Relaxed structures: LaRuPdSi2

Films of LaRuPdSi2 with (100) faces were cut to different thicknesses. Each has the bulk's composition, and bare surfaces. The in-plane lattice was held at the bulk's, and all atoms relaxed.

The (100) surface of LaRuPdSi2 (I-4m2), 6.2 Å film, relaxed in r2SCAN:
15
Lattice="4.1432 0 0 0 10.412 0 0 0 17.1086" pbc="T T F"
Si 2.072 8.88 6.308
La 2.072 5.454 6.373
Si 2.072 1.379 6.597
Ru 0 7.788 6.607
Pd 0 2.522 6.664
Ru 2.072 2.746 8.554
Si 0 3.994 8.554
Si 0 6.5 8.554
Pd 2.072 7.742 8.554
La 0 10.266 8.554
Pd 0 2.522 10.445
Si 2.072 1.379 10.512
Ru 0 7.788 10.502
La 2.072 5.454 10.736
Si 2.072 8.88 10.8

The (100) surface of LaRuPdSi2 (I-4m2), 6.2 Å film, relaxed in PBEsol:
15
Lattice="4.1088 0 0 0 10.304 0 0 0 17.1086" pbc="T T F"
Si 2.054 8.902 6.362
La 2.054 5.332 6.468
Si 2.054 1.278 6.627
Ru 0 7.75 6.606
Pd 0 2.471 6.673
Ru 2.054 2.706 8.554
Si 0 3.955 8.554
Si 0 6.453 8.554
Pd 2.054 7.684 8.554
La 0 10.166 8.554
Pd 0 2.471 10.436
Si 2.054 1.278 10.482
Ru 0 7.75 10.502
La 2.054 5.332 10.641
Si 2.054 8.902 10.746

The (100) surface of LaRuPdSi2 (I-4m2), 8.2 Å film, relaxed in r2SCAN:
20
Lattice="4.1432 0 0 0 10.412 0 0 0 19.1629" pbc="T T F"
La 2.072 5.355 6.206
Si 2.072 8.421 6.266
Si 2.072 1.853 6.413
Pd 0 2.882 6.634
Ru 0 7.426 6.713
La 0 10.328 7.999
Ru 2.072 2.836 8.564
Pd 2.072 7.668 8.645
Si 0 4.032 8.719
Si 0 6.465 8.846
Si 2.072 1.259 10.317
Si 2.072 9.238 10.444
Pd 0 2.462 10.518
Ru 0 8.041 10.599
La 2.072 5.122 11.164
Ru 2.072 2.22 12.45
Pd 2.072 8.088 12.529
Si 0 7.059 12.75
Si 0 3.215 12.896
La 0 0.149 12.957

The (100) surface of LaRuPdSi2 (I-4m2), 8.2 Å film, relaxed in PBEsol:
20
Lattice="4.1088 0 0 0 10.304 0 0 0 19.1629" pbc="T T F"
Si 2.054 8.561 6.323
Si 2.054 1.568 6.447
La 2.054 5.399 6.395
Pd 0 2.687 6.603
Ru 0 7.52 6.755
La 0 10.218 8.185
Ru 2.054 2.727 8.52
Si 0 3.964 8.607
Pd 2.054 7.633 8.683
Si 0 6.395 8.808
Si 2.054 1.243 10.355
Pd 0 2.481 10.48
Ru 0 7.88 10.643
Si 2.054 9.116 10.556
La 2.054 5.066 10.978
Ru 2.054 2.368 12.408
Pd 2.054 7.839 12.56
Si 0 6.72 12.716
La 0 0.247 12.768
Si 0 3.409 12.84

The (100) surface of LaRuPdSi2 (I-4m2), 10.3 Å film, relaxed in r2SCAN:
25
Lattice="4.1432 0 0 0 10.412 0 0 0 21.2173" pbc="T T F"
Si 2.072 8.589 6.202
La 2.072 5.467 6.256
Si 2.072 1.662 6.423
Pd 0 2.707 6.606
Ru 0 7.598 6.64
La 0 10.339 8.197
Ru 2.072 2.687 8.581
Si 0 3.913 8.606
Pd 2.072 7.769 8.616
Si 0 6.515 8.684
Si 2.072 1.285 10.609
Pd 0 2.525 10.609
La 2.072 5.175 10.609
Ru 0 7.903 10.609
Si 2.072 9.18 10.609
Si 0 6.515 12.533
Ru 2.072 2.687 12.636
Si 0 3.913 12.611
Pd 2.072 7.769 12.601
La 0 10.339 13.02
Pd 0 2.707 14.611
Ru 0 7.598 14.577
Si 2.072 1.662 14.795
La 2.072 5.467 14.961
Si 2.072 8.589 15.015

The (100) surface of LaRuPdSi2 (I-4m2), 10.3 Å film, relaxed in PBEsol:
25
Lattice="4.1088 0 0 0 10.304 0 0 0 21.2173" pbc="T T F"
Si 2.054 8.723 6.306
La 2.054 5.506 6.375
Si 2.054 1.389 6.492
Pd 0 2.526 6.617
Ru 0 7.637 6.694
La 0 10.235 8.352
Si 0 3.873 8.544
Ru 2.054 2.628 8.564
Pd 2.054 7.696 8.64
Si 0 6.424 8.684
Si 2.054 1.298 10.609
Pd 0 2.542 10.609
La 2.054 5.092 10.609
Ru 0 7.803 10.609
Si 2.054 9.098 10.609
Si 0 6.424 12.533
Pd 2.054 7.696 12.577
Ru 2.054 2.628 12.653
Si 0 3.873 12.673
La 0 10.235 12.865
Ru 0 7.637 14.524
Pd 0 2.526 14.6
Si 2.054 1.389 14.725
La 2.054 5.506 14.842
Si 2.054 8.723 14.912

The (100) surface of LaRuPdSi2 (I-4m2), 12.3 Å film, relaxed in r2SCAN:
30
Lattice="4.1432 0 0 0 10.412 0 0 0 23.2716" pbc="T T F"
La 2.072 5.419 6.229
Si 2.072 8.535 6.189
Si 2.072 1.703 6.402
Pd 0 2.74 6.604
Ru 0 7.558 6.635
La 0 10.33 8.127
Ru 2.072 2.747 8.562
Si 0 3.96 8.606
Pd 2.072 7.729 8.605
Si 0 6.49 8.692
Si 2.072 1.34 10.523
Pd 0 2.596 10.609
Ru 0 7.839 10.648
Si 2.072 9.108 10.552
La 2.072 5.202 10.681
Ru 2.072 2.633 12.624
La 0 10.408 12.591
Si 0 3.902 12.719
Si 0 6.546 12.748
Pd 2.072 7.802 12.663
Si 2.072 1.284 14.579
Pd 0 2.523 14.666
Ru 0 7.953 14.71
Si 2.072 9.166 14.666
La 2.072 5.124 15.145
Ru 2.072 2.352 16.637
Pd 2.072 7.946 16.668
Si 0 6.909 16.869
La 0 0.213 17.043
Si 0 3.329 17.083

The (100) surface of LaRuPdSi2 (I-4m2), 12.3 Å film, relaxed in PBEsol:
30
Lattice="4.1088 0 0 0 10.304 0 0 0 23.2716" pbc="T T F"
Si 2.054 8.701 6.309
La 2.054 5.493 6.376
Si 2.054 1.398 6.49
Pd 0 2.537 6.607
Ru 0 7.628 6.709
La 0 10.223 8.322
Ru 2.054 2.658 8.541
Si 0 3.905 8.529
Si 0 6.42 8.703
Pd 2.054 7.682 8.659
Si 2.054 1.303 10.538
Pd 0 2.568 10.576
La 2.054 5.137 10.65
Si 2.054 9.03 10.621
Ru 0 7.751 10.676
Ru 2.054 2.599 12.595
La 0 10.289 12.622
Si 0 3.878 12.65
Si 0 6.455 12.734
Pd 2.054 7.72 12.696
Si 2.054 1.268 14.569
Pd 0 2.53 14.613
Ru 0 7.81 14.731
Si 2.054 9.057 14.743
La 2.054 5.071 14.95
Ru 2.054 2.476 16.563
Pd 2.054 7.689 16.665
Si 0 6.55 16.781
La 0 0.341 16.895
Si 0 3.549 16.963
